Nb3Te2Se4 (P1)

This crystal was modelled from NbSe2 (R3m) by replacing 33.3% of the Se by Te in an ordered pattern.

Method
The geometry is from r2SCAN+D3(BJ) (our DFT code, 500 eV cutoff). Values from the hybrid HSE06+D3(BJ) (our DFT code) and rVV10 (VASP) follow a separate relaxation.

Computing times, on virtual CPUs of a shared AMD EPYC server
Method | k-points | One run
r2SCAN+D3(BJ) (our DFT code) | 6×6×5 | 4.3 min on 1 CPU
rVV10 (VASP) | 6×6×5 | not given
r2SCAN+D3(BJ)-ATM (our DFT code) | 6×6×5 | 2.5 min on 2 CPUs
HSE06+D3(BJ) (our DFT code) | 6×6×5 | 1.8 min on 8 CPUs
One run is the wall time to compute the 9-atom cell from scratch, at fixed geometry with those k-points, plus any analysis of its bands, orbitals and charges, which differs between methods.

HSE06+D3(BJ) (our DFT code): In tests on layered crystals, this functional made a layer's own lattice about 1% too small, and put the layers about 3% too close. HSE06+D3(BJ) tends to make a metal's bands too wide and its moments too large, so a GGA is often nearer to measurement. The density of states is a broadened average over interpolated bands, and can be 20% or more from the value at the Fermi level itself. The k-mesh alone can make changes of about 3% in the density of states, so its trend here is hardly resolved.

Structure
{"space_group": "P1 (No. 1)", "abc_angstrom": [6.096, 6.106, 6.912], "angles": [99.3, 96.03, 119.92], "sites": [["Se", "1a", 0.5954, 0.9197, 0.7483], ["Te", "1a", 0.9205, 0.5736, 0.7118], ["Se", "1a", 0.2651, 0.2548, 0.759], ["Se", "1a", 0.0665, 0.7436, 0.2365], ["Te", "1a", 0.4118, 0.4245, 0.2838], ["Se", "1a", 0.7358, 0.0792, 0.2472], ["Nb", "1a", 0.9936, 0.9987, 0.9967], ["Nb", "1a", 0.3381, 0.671, 0.9978], ["Nb", "1a", 0.6661, 0.3278, 0.9976]]}

Properties
Formation energy (eV/atom): r2SCAN+D3(BJ) gives −0.821, HSE06+D3(BJ) gives −0.815, rVV10 gives −0.643
Volume per atom (Å³): r2SCAN+D3(BJ) gives 23.87, HSE06+D3(BJ) gives 21.66, rVV10 gives 24.80
Density of states within 0.4 eV of E_F (states/eV per atom): r2SCAN+D3(BJ) gives 0.73, HSE06+D3(BJ) gives 0.61, rVV10 gives 0.79

It has no band gap in r2SCAN+D3(BJ), and the states at the Fermi level are mainly Nb d. It has none in HSE06+D3(BJ) either.

Stability
Its r2SCAN+D3(BJ) energy of mixing from NbSe2 and NbTe2 in the R3m structure is +8 meV/atom.